Relaxed structures: InAl3O6

In InAl3O6, one In atom in 4 was replaced by Si, Sn or Er. All runs used one cell of 40 atoms, in which the atoms and the lattice relaxed.

Si substituting for In in InAl3O6 (R3), 1 in 4, relaxed in PBEsol (VASP):
{"group": "R3", "cell": {"a": 9.873, "c": 13.27}, "sites": [["Al", "3a", 0, 0, 0.1482], ["Al", "3a", 0, 0, 0.3546], ["Al", "3a", 0, 0, 0.852], ["Al", "9b", 0.003, 0.5036, 0.3539], ["Al", "9b", 0.1642, 0.3339, 0.479], ["Al", "9b", 0.1684, 0.3414, 0.1808], ["In", "9b", 0.1672, 0.3384, 0.9624], ["O", "9b", 0.0007, 0.659, 0.7603], ["O", "9b", 0.0007, 0.1778, 0.089], ["O", "9b", 0.0032, 0.1482, 0.7486], ["O", "9b", 0.0045, 0.8387, 0.5924], ["O", "9b", 0.0175, 0.3098, 0.5797], ["O", "9b", 0.0349, 0.8746, 0.2496], ["O", "9b", 0.1709, 0.4954, 0.0881], ["O", "9b", 0.1854, 0.146, 0.9148], ["Si", "3a", 0, 0, 0.6495]]}
